Relaxed structures: NbIr7

In NbIr7, one Ir atom in 28 (next to 12 Ir) was replaced by Ni, Ru or Ag. All runs used one cell of 32 atoms, in which the atoms and the lattice relaxed.

NbIr7 (Fm-3m), relaxed in HSE06:
{"group": "Fm-3m", "cell": {"a": 7.705}, "sites": [["Ir", "4b", 0, 0, 0.5], ["Ir", "24d", 0, 0.25, 0.25], ["Nb", "4a", 0, 0, 0]]}

NbIr7 (Fm-3m), relaxed in HISS:
{"group": "Fm-3m", "cell": {"a": 7.677}, "sites": [["Ir", "4b", 0, 0, 0.5], ["Ir", "24d", 0, 0.25, 0.25], ["Nb", "4a", 0, 0, 0]]}

Ni substituting for Ir (next to 12 Ir) in NbIr7 (Fm-3m), 1 in 28, relaxed in r2SCAN:
{"group": "Pm-3m", "cell": {"a": 7.73}, "sites": [["Ir", "3d", 0, 0, 0.5], ["Ir", "12i", 0, 0.2507, 0.2507], ["Ir", "12j", 0.2495, 0.2495, 0.5], ["Nb", "1a", 0, 0, 0], ["Nb", "3c", 0, 0.5, 0.5], ["Ni", "1b", 0.5, 0.5, 0.5]]}

Ni substituting for Ir (next to 12 Ir) in NbIr7 (Fm-3m), 1 in 28, relaxed in PBEsol:
{"group": "Pm-3m", "cell": {"a": 7.698}, "sites": [["Ir", "3d", 0, 0, 0.5], ["Ir", "12i", 0, 0.2506, 0.2506], ["Ir", "12j", 0.2497, 0.2497, 0.5], ["Nb", "1a", 0, 0, 0], ["Nb", "3c", 0, 0.5, 0.5], ["Ni", "1b", 0.5, 0.5, 0.5]]}

Ni substituting for Ir (next to 12 Ir) in NbIr7 (Fm-3m), 1 in 28, relaxed in HSE06:
{"group": "Pm-3m", "cell": {"a": 7.691}, "sites": [["Ir", "3d", 0, 0, 0.5], ["Ir", "12i", 0, 0.2506, 0.2506], ["Ir", "12j", 0.249, 0.249, 0.5], ["Nb", "1a", 0, 0, 0], ["Nb", "3c", 0, 0.5, 0.5], ["Ni", "1b", 0.5, 0.5, 0.5]]}

Ni substituting for Ir (next to 12 Ir) in NbIr7 (Fm-3m), 1 in 28, relaxed in HISS:
{"group": "Pm-3m", "cell": {"a": 7.664}, "sites": [["Ir", "3d", 0, 0, 0.5], ["Ir", "12i", 0, 0.2506, 0.2506], ["Ir", "12j", 0.2487, 0.2487, 0.5], ["Nb", "1a", 0, 0, 0], ["Nb", "3c", 0, 0.5, 0.5], ["Ni", "1b", 0.5, 0.5, 0.5]]}

Ru substituting for Ir (next to 12 Ir) in NbIr7 (Fm-3m), 1 in 28, relaxed in r2SCAN:
{"group": "Pm-3m", "cell": {"a": 7.741}, "sites": [["Ir", "3d", 0, 0, 0.5], ["Ir", "12i", 0, 0.25, 0.25], ["Ir", "12j", 0.2509, 0.2509, 0.5], ["Nb", "1a", 0, 0, 0], ["Nb", "3c", 0, 0.5, 0.5], ["Ru", "1b", 0.5, 0.5, 0.5]]}

Ru substituting for Ir (next to 12 Ir) in NbIr7 (Fm-3m), 1 in 28, relaxed in PBEsol:
{"group": "Pm-3m", "cell": {"a": 7.709}, "sites": [["Ir", "3d", 0, 0, 0.5], ["Ir", "12i", 0, 0.2501, 0.2501], ["Ir", "12j", 0.2509, 0.2509, 0.5], ["Nb", "1a", 0, 0, 0], ["Nb", "3c", 0, 0.5, 0.5], ["Ru", "1b", 0.5, 0.5, 0.5]]}

Ru substituting for Ir (next to 12 Ir) in NbIr7 (Fm-3m), 1 in 28, relaxed in HSE06:
{"group": "Pm-3m", "cell": {"a": 7.701}, "sites": [["Ir", "3d", 0, 0, 0.5], ["Ir", "12i", 0, 0.25, 0.25], ["Ir", "12j", 0.2511, 0.2511, 0.5], ["Nb", "1a", 0, 0, 0], ["Nb", "3c", 0, 0.5, 0.5], ["Ru", "1b", 0.5, 0.5, 0.5]]}

Ru substituting for Ir (next to 12 Ir) in NbIr7 (Fm-3m), 1 in 28, relaxed in HISS:
{"group": "Pm-3m", "cell": {"a": 7.673}, "sites": [["Ir", "3d", 0, 0, 0.5], ["Ir", "12i", 0, 0.25, 0.25], ["Ir", "12j", 0.2512, 0.2512, 0.5], ["Nb", "1a", 0, 0, 0], ["Nb", "3c", 0, 0.5, 0.5], ["Ru", "1b", 0.5, 0.5, 0.5]]}

Ag substituting for Ir (next to 12 Ir) in NbIr7 (Fm-3m), 1 in 28, relaxed in r2SCAN:
{"group": "Pm-3m", "cell": {"a": 7.761}, "sites": [["Ag", "1b", 0.5, 0.5, 0.5], ["Ir", "3d", 0, 0, 0.5], ["Ir", "12i", 0, 0.2506, 0.2506], ["Ir", "12j", 0.2446, 0.2446, 0.5], ["Nb", "1a", 0, 0, 0], ["Nb", "3c", 0, 0.5, 0.5]]}

Ag substituting for Ir (next to 12 Ir) in NbIr7 (Fm-3m), 1 in 28, relaxed in PBEsol:
{"group": "Pm-3m", "cell": {"a": 7.727}, "sites": [["Ag", "1b", 0.5, 0.5, 0.5], ["Ir", "3d", 0, 0, 0.5], ["Ir", "12i", 0, 0.2505, 0.2505], ["Ir", "12j", 0.2451, 0.2451, 0.5], ["Nb", "1a", 0, 0, 0], ["Nb", "3c", 0, 0.5, 0.5]]}

Ag substituting for Ir (next to 12 Ir) in NbIr7 (Fm-3m), 1 in 28, relaxed in HSE06:
{"group": "Pm-3m", "cell": {"a": 7.723}, "sites": [["Ag", "1b", 0.5, 0.5, 0.5], ["Ir", "3d", 0, 0, 0.5], ["Ir", "12i", 0, 0.2507, 0.2507], ["Ir", "12j", 0.2441, 0.2441, 0.5], ["Nb", "1a", 0, 0, 0], ["Nb", "3c", 0, 0.5, 0.5]]}

Ag substituting for Ir (next to 12 Ir) in NbIr7 (Fm-3m), 1 in 28, relaxed in HISS:
{"group": "Pm-3m", "cell": {"a": 7.696}, "sites": [["Ag", "1b", 0.5, 0.5, 0.5], ["Ir", "3d", 0, 0, 0.5], ["Ir", "12i", 0, 0.2507, 0.2507], ["Ir", "12j", 0.2439, 0.2439, 0.5], ["Nb", "1a", 0, 0, 0], ["Nb", "3c", 0, 0.5, 0.5]]}
